Relaxed structures from a DFT study of Ir on Al's site in AlAs (F-43m)

They can include metastable forms and reference structures, such as a clean host or a free molecule. Learned potentials proposed many of the starting structures, and made any amorphous part.

A periodic cell (Al26As27Ir, charge -2, net moment 2 μB), relaxed in DD-RSH-CAM:
54
Lattice="-8.5181 0 8.5181 0 8.5181 8.5181 -8.5181 8.5181 0" pbc="T T T"
Al -5.65 8.511 2.869
As -4.258 4.252 4.26
As -7.092 7.078 4.265
As -9.938 9.934 4.258
Al -2.868 8.512 5.649
Al -5.698 5.645 5.703
Al -8.511 8.508 5.673
Al -11.346 11.353 5.691
As -7.107 4.2 7.11
As -9.934 7.088 7.103
As -4.261 7.079 7.096
As -12.781 9.934 7.098
As -7.099 9.944 7.101
As -9.938 12.806 7.097
Ir -8.532 0.242 8.506
Al -8.517 5.639 8.519
Al -11.364 8.509 8.524
Al -5.669 8.509 8.514
Al -8.516 11.383 8.52
Al -14.208 11.304 8.579
Al -11.306 14.254 8.568
As -9.925 4.199 9.929
As -12.772 7.079 9.943
As -7.101 7.089 9.934
As -9.936 9.944 9.937
As -4.253 9.933 9.94
As -12.766 12.794 9.925
As -7.096 12.807 9.941
As -9.844 15.721 9.855
As -15.548 9.872 10.012
Al -11.334 5.645 11.336
Al -5.687 11.352 11.347
Al -8.565 14.253 11.313
Al -11.317 16.995 11.323
Al -8.522 8.509 11.365
Al -16.975 11.305 11.35
Al -11.364 11.368 11.367
Al -14.188 14.182 11.366
As -9.94 7.079 12.773
As -12.778 9.943 12.776
As -7.096 9.934 12.78
As -15.628 12.794 12.789
As -9.925 12.795 12.765
As -12.777 15.627 12.777
Al -8.574 11.311 14.201
Al -14.186 11.368 14.191
Al -11.365 14.18 14.189
Al -16.986 14.254 14.246
Al -14.234 16.995 14.235
As -10.023 9.902 15.525
As -12.789 12.795 15.631
As -15.703 15.722 15.708
Al -11.349 11.31 16.979
Al -14.244 14.254 16.989

A periodic cell (Al26As27Ir, charge +1, net moment 1 μB), relaxed in DD-RSH-CAM:
54
Lattice="-8.5181 0 8.5181 0 8.5181 8.5181 -8.5181 8.5181 0" pbc="T T T"
Al -5.663 5.693 0.043
Al -2.846 0.068 2.846
Al -5.68 2.851 2.836
Al -2.826 5.649 2.833
Al -8.53 11.343 2.847
Al -8.477 5.693 2.853
Al -5.626 8.482 2.889
As -4.257 4.257 4.259
As -7.084 7.1 4.285
As -9.927 9.943 4.282
Al -2.883 8.493 5.633
Al -5.67 0.068 5.67
Al -2.833 2.853 5.681
Al -5.685 5.649 5.688
Al -11.347 5.685 5.686
Al -0.038 5.698 5.668
Al -8.51 8.513 5.696
Al -5.685 11.359 5.687
As -7.11 4.234 7.106
As -9.929 7.095 7.104
As -4.284 7.104 7.084
As -12.75 9.942 7.106
As -7.101 9.948 7.101
As -9.932 12.788 7.099
Ir -8.518 0.052 8.517
Al -8.516 5.667 8.517
Al -2.847 5.699 8.472
Al -11.337 8.513 8.524
Al -5.695 8.514 8.512
Al -14.188 11.341 8.499
Al -2.847 11.344 8.526
Al -8.515 11.365 8.518
As -9.925 4.234 9.925
As -7.105 7.097 9.93
As -9.931 9.949 9.932
As -4.28 9.944 9.926
As -12.77 12.787 9.94
As -7.098 12.788 9.937
As -9.887 15.674 9.898
As -12.746 7.099 9.95
As -15.592 9.838 9.962
Al -5.686 5.687 11.347
Al -8.521 8.515 11.34
Al -11.347 11.358 11.349
As -9.948 7.104 12.752
As -7.107 9.945 12.754
As -12.777 9.971 12.776
As -15.611 12.788 12.782
As -9.942 12.79 12.768
As -12.776 15.619 12.776
Al -8.512 11.346 14.183
As -9.958 9.858 15.589
As -12.782 12.789 15.611
As -15.653 15.674 15.667

A periodic cell (Al26As27Ir, charge -4), relaxed in DD-RSH-CAM:
54
Lattice="-8.5181 0 8.5181 0 8.5181 8.5181 -8.5181 8.5181 0" pbc="T T T"
Al -0.329 2.148 2.115
Al -5.678 2.85 2.839
Al -8.569 5.784 2.792
Al -5.481 8.389 3.037
As -9.976 9.924 4.226
As -4.235 4.271 4.283
As -7.059 7.037 4.331
Al -8.513 8.534 5.648
Al -11.321 11.381 5.716
Al -5.626 5.665 5.777
As -7.107 4.247 7.095
As -9.943 7.114 7.092
As -12.812 9.926 7.062
As -7.092 9.964 7.087
As -9.91 12.878 7.122
As -4.174 7.112 7.153
Al -6.402 2.151 8.197
Al -8.521 5.66 8.515
Al -14.246 5.786 8.467
Al -11.386 8.537 8.522
Al -5.665 8.522 8.519
Al -8.524 11.393 8.511
Al -11.251 14.288 8.722
Ir -8.232 0.655 8.803
As -12.841 12.75 9.769
As -9.944 4.246 9.926
As -7.089 7.088 9.948
As -9.947 9.963 9.945
As -4.234 9.957 9.942
As -7.094 12.829 9.942
As -9.744 15.883 9.871
As -12.703 7.039 9.976
As -15.049 10.161 10.514
Al -11.455 11.441 11.292
Al -14.209 14.031 11.345
Al -11.26 5.665 11.409
Al -8.516 8.522 11.373
Al -11.354 16.944 11.358
As -15.784 12.746 12.709
As -9.958 12.818 12.715
As -12.839 15.552 12.717
As -7.093 9.959 12.802
As -9.885 7.112 12.863
As -12.653 9.969 12.899
Al -14.262 11.44 14.096
Al -8.605 11.392 14.19
Al -11.383 14.201 14.169
Al -14.198 16.946 14.201
Al -11.23 8.6 14.325
Al -16.83 14.287 14.297
As -12.841 12.82 15.594
As -9.834 9.962 15.721
As -15.687 15.881 15.807
Al -11.368 11.393 16.946

A periodic cell (Al26As27Ir, charge -3, net moment 1 μB), relaxed in DD-RSH-CAM:
54
Lattice="-8.5181 0 8.5181 0 8.5181 8.5181 -8.5181 8.5181 0" pbc="T T T"
Al -0.326 2.194 2.259
Al -5.688 2.861 2.83
Al -8.567 5.785 2.783
Al -5.498 8.393 3.017
As -4.24 4.266 4.277
As -7.066 7.041 4.322
As -10.003 9.882 4.265
Al -8.509 8.514 5.673
Al -11.321 11.393 5.714
Al -5.623 5.664 5.764
As -12.771 9.885 7.036
As -7.103 4.232 7.088
As -9.939 7.079 7.095
As -4.184 7.127 7.139
As -7.095 9.964 7.085
As -9.914 12.877 7.119
Al -6.251 2.203 8.204
Al -8.512 5.641 8.524
Al -14.251 5.785 8.468
Al -11.359 8.515 8.525
Al -5.677 8.521 8.517
Al -8.529 11.39 8.506
Al -11.269 14.289 8.682
Ir -16.645 9.122 8.91
As -12.845 12.746 9.747
As -9.949 4.231 9.932
As -7.092 7.082 9.945
As -9.948 9.964 9.942
As -4.254 9.962 9.936
As -7.104 12.833 9.931
As -9.784 15.886 9.869
As -12.709 7.041 9.968
As -15.048 10.249 10.517
Al -11.46 11.435 11.277
Al -14.227 14.019 11.328
Al -11.27 5.664 11.414
Al -8.519 8.521 11.362
Al -11.391 16.951 11.355
As -15.806 12.744 12.707
As -9.969 12.817 12.7
As -12.853 15.531 12.703
As -7.099 9.963 12.785
As -9.897 7.127 12.855
As -12.659 9.968 12.895
Al -14.277 11.435 14.092
Al -8.597 11.399 14.172
Al -11.391 14.197 14.161
Al -14.2 16.952 14.166
Al -11.206 8.616 14.35
Al -16.867 14.289 14.283
As -12.852 12.817 15.582
As -9.776 9.984 15.78
As -15.686 15.884 15.771
Al -11.384 11.399 16.958

A periodic cell (Al26As27Ir, net moment 2 μB), relaxed in DD-RSH-CAM:
54
Lattice="-8.5181 0 8.5181 0 8.5181 8.5181 -8.5181 8.5181 0" pbc="T T T"
Al -5.679 5.665 0.027
Al -2.791 0.015 2.794
Al -8.489 5.661 2.847
Al -2.843 5.682 2.84
As -4.26 4.256 4.258
As -7.089 7.106 4.255
As -9.926 9.943 4.251
Al -5.728 0.014 5.723
Al -8.527 2.846 5.694
Al -11.358 5.689 5.679
Al -5.675 5.682 5.678
Al -0.031 5.662 5.671
Al -8.513 8.516 5.675
Al -11.367 11.338 5.672
As -7.1 4.273 7.098
As -9.94 7.111 7.098
As -4.251 7.108 7.089
As -12.791 9.941 7.11
As -7.09 9.94 7.092
As -9.943 12.751 7.092
Al -11.335 2.842 8.508
Al -5.698 2.845 8.525
Al -8.517 5.688 8.519
Al -2.838 5.666 8.488
Ir -17.03 8.524 8.523
Al -11.366 8.516 8.523
Al -5.669 8.517 8.514
Al -8.518 11.34 8.519
As -9.938 4.273 9.937
As -12.787 7.107 9.946
As -7.095 7.111 9.938
As -15.636 9.924 9.931
As -9.947 9.939 9.944
As -4.245 9.943 9.926
As -12.778 12.787 9.939
As -7.093 12.753 9.944
As -9.854 15.584 9.865
Al -8.512 2.851 11.346
Al -5.676 5.691 11.358
Al -14.204 8.541 11.354
Al -8.522 8.517 11.362
Al -5.67 11.338 11.363
Al -11.363 11.36 11.366
As -9.948 7.107 12.78
As -12.775 9.94 12.779
As -7.111 9.944 12.786
As -15.61 12.788 12.775
As -9.941 12.787 12.781
As -12.775 15.651 12.778
Al -11.344 8.542 14.206
Al -14.187 11.36 14.192
As -9.911 9.919 15.631
As -12.773 12.786 15.616
As -15.7 15.582 15.688

A periodic cell (Al26As27Ir, charge -1, net moment 1 μB), relaxed in DD-RSH-CAM:
54
Lattice="-8.5181 0 8.5181 0 8.5181 8.5181 -8.5181 8.5181 0" pbc="T T T"
Al -8.502 5.699 2.813
Al -11.286 8.52 2.782
Al -5.641 8.507 2.876
As -4.252 4.242 4.258
As -7.075 7.078 4.273
As -9.913 9.939 4.254
Al -5.682 5.639 5.7
Al -8.501 8.506 5.675
Al -11.358 11.328 5.678
Al -8.514 14.219 5.705
As -7.105 4.214 7.109
As -9.929 7.096 7.101
As -4.252 7.084 7.086
As -12.787 9.934 7.116
As -7.086 9.941 7.094
As -9.94 12.761 7.084
Ir -8.538 0.181 8.494
Al -8.512 5.655 8.516
Al -11.36 8.505 8.526
Al -5.664 8.507 8.507
Al -8.51 11.358 8.517
Al -11.305 14.227 8.514
Al -5.712 14.222 8.518
Al -14.213 11.323 8.576
As -9.787 15.67 9.826
As -9.918 4.215 9.924
As -12.768 7.08 9.948
As -7.094 7.096 9.929
As -9.937 9.94 9.936
As -4.237 9.936 9.915
As -12.757 12.804 9.929
As -7.08 12.76 9.949
As -15.567 9.849 10.004
Al -11.337 5.639 11.337
Al -16.975 11.331 11.348
Al -8.521 8.507 11.356
Al -5.665 11.326 11.357
Al -11.356 11.368 11.36
Al -14.181 14.203 11.361
As -9.942 7.08 12.762
As -7.111 9.938 12.78
As -12.773 9.952 12.771
As -15.609 12.805 12.786
As -9.934 12.81 12.757
As -12.771 15.657 12.774
Al -11.385 8.508 14.15
Al -8.567 11.344 14.192
Al -14.183 11.369 14.19
Al -11.36 14.203 14.188
Al -5.738 8.515 14.253
As -10.011 9.9 15.518
As -12.789 12.81 15.616
As -15.742 15.665 15.74
Al -11.342 11.34 16.975
